Computed properties of Rh2AlSi (Fm-3m)

Rh2AlSi was built from Ru2AlSi (Fm-3m) by replacing Ru by Rh.

How was it computed?
Structure relaxed by r2SCAN in our DFT code. Relaxed separately: the hybrid HSE06 (our DFT code), PBEsol (our DFT code) and the machine-learned potential SevenNet-0.

Computing times, on virtual CPUs of a shared AMD EPYC server
Method | k-points | One run
r2SCAN (our DFT code) | 11×11×11 | 19 s on 1 CPU
r2SCAN (VASP) | 11×11×11 | not given
PBEsol (our DFT code) | 11×11×11 | 12 s on 1 CPU
r2SCAN+SOC (VASP) | 11×11×11 | not given
r2SCAN+D3(BJ)-ATM (our DFT code) | 11×11×11 | 12 s on 1 CPU
OFR2 (VASP) | 11×11×11 | not given
HSE06 (our DFT code) | 9×9×9 | 21 s on 4 CPUs
HSE12 (our DFT code) | 9×9×9 | 22 s on 4 CPUs
RPA@PBEsol (VASP) | n/a | not given
SevenNet-0 | n/a | under 1 s on 1 CPU
PBEsol+DMFT (w2dynamics) | 18×18×18 | not given
One run is the wall time to compute the 4-atom cell from scratch, at fixed geometry with those k-points, plus any analysis of its bands, orbitals and charges, which differs between methods. The RPA's time for a cell covers about twenty starts of its program, on the primitive cell and several k-meshes, which count as one run. DMFT's k-points and times are for primitive cells, which can have fewer atoms, and one run covers its bands and all the iterations of its loop.

A machine-learned potential finds that this structure, once disturbed, distorts and gains at least 22 meV per atom. The Fermi velocity is from interpolated bands, which at times puts it 10 to 20% too low. HSE06 tends to make a metal's bands too wide and its moments too large, so a GGA is often nearer to measurement. The density of states is a broadened average over interpolated bands, and can be 20% or more from the value at the Fermi level itself.

Where are the atoms?
The crystal is cubic (Fm-3m). Its primitive cell in fractional coordinates:
a, b, c = 4.185, 4.185, 4.185 Å; α, β, γ = 60°, 60°, 60°
Al 0 0 0
Si 0.5 0.5 0.5
Rh 0.25 0.25 0.25
Rh 0.75 0.75 0.75

What is known of its stability?
At 0 K, HSE06 finds it unstable against strain. The RPA's numerical error is about 5 meV per atom in a crystal with a clear gap and 15 in one without, or at times three times that, so it doesn't resolve smaller differences. In RPA@PBEsol (VASP), at the r2SCAN geometry and so with some strain energy, this crystal's formation energy from the elements is −0.772 eV/atom.

What does the calculation predict?
Formation energy (eV/atom): r2SCAN gives −0.834, HSE06 gives −0.999, PBEsol gives −0.846, SevenNet-0 gives −0.917
Volume per atom (Å³): r2SCAN gives 12.96, HSE06 gives 12.84, PBEsol gives 12.91, SevenNet-0 gives 13.22
Bulk modulus (GPa): SevenNet-0 gives 212
Density of states at E_F (states/eV per atom): r2SCAN gives 0.86, HSE06 gives 0.75, PBEsol gives 0.87
Highest phonon at Γ (cm⁻¹): PBEsol gives 318, SevenNet-0 gives 274
Mean Fermi velocity (10⁵ m/s): r2SCAN gives 3.1, HSE06 gives 3.4, PBEsol gives 2.8

It has no band gap in r2SCAN, and the states at the Fermi level are mainly Rh d. It has none in HSE06 or HSE12 either. Dynamical mean-field theory (PBEsol+DMFT in w2dynamics; U = 4.5 eV and J = 0.67 eV on Rh d) describes the paramagnet at 600 K. Such results depend on U and J. The paramagnet is a Fermi liquid. It has a mass enhancement of 1.1 and no large unscreened d moment.